Tetragonal MgCd4S5 from first principles

MgCd4S5 was derived from MgZn4S5 (I-4; itself made from ZnS by substitution) by replacing Zn by Cd.

How was it computed?
We optimised the atoms and lattice with plane-wave r2SCAN in VASP, keeping the symmetry. For comparison we relaxed it with PBEsol (VASP) and the machine-learned potential PET-MAD-S 1.6.

Computing times, on virtual CPUs of a shared server
Method | k-points | One run
r2SCAN (VASP) | 7×7×7 | not given
r2SCAN (GPAW) | 7×7×7 | 7.4 min on 8 CPUs
PBEsol (VASP) | 7×7×7 | not given
PET-MAD-S 1.6 | n/a | under 1 s on 1 CPU
One run is the wall time to compute the 10-atom cell from scratch, at fixed geometry with those k-points, plus any analysis of its bands, orbitals and charges, which differs between methods.

The formation energy's elemental references include the S8 molecule.

Where are the atoms?
The crystal is tetragonal (I-4). Its primitive cell in fractional coordinates:
a, b, c = 7.15, 7.15, 7.15 Å; α, β, γ = 99.6°, 99.6°, 131.79°
Mg 0 0 0
S 0.75 0.25 0.5
S 0.3373 0.4353 0.2906
S 0.9533 0.6627 0.098
S 0.5647 0.8554 0.902
S 0.1446 0.0467 0.7094
Cd 0.7987 0.6015 0.3986
Cd 0.3985 0.7972 0.1972
Cd 0.5999 0.2013 0.8028
Cd 0.2028 0.4001 0.6014

What does the calculation predict?
Band gap (eV): r2SCAN gives 1.99, PBEsol gives 1.44
Formation energy (eV/atom): r2SCAN gives −0.967, PBEsol gives −0.778, PET-MAD-S 1.6 gives −0.999
Volume per atom (Å³): r2SCAN gives 24.87, PBEsol gives 24.35, PET-MAD-S 1.6 gives 24.77
Bulk modulus (GPa): PET-MAD-S 1.6 gives 60
Harmonic-mean electron mass (m_e): r2SCAN gives 0.191, PBEsol gives 0.154

In r2SCAN the gap is direct; the valence edge is mainly S p; the conduction edge is mainly Cd s and S s.

What is known of its stability?
At 0 K, PET-MAD-S 1.6 finds no imaginary vibration in a supercell of 80 atoms.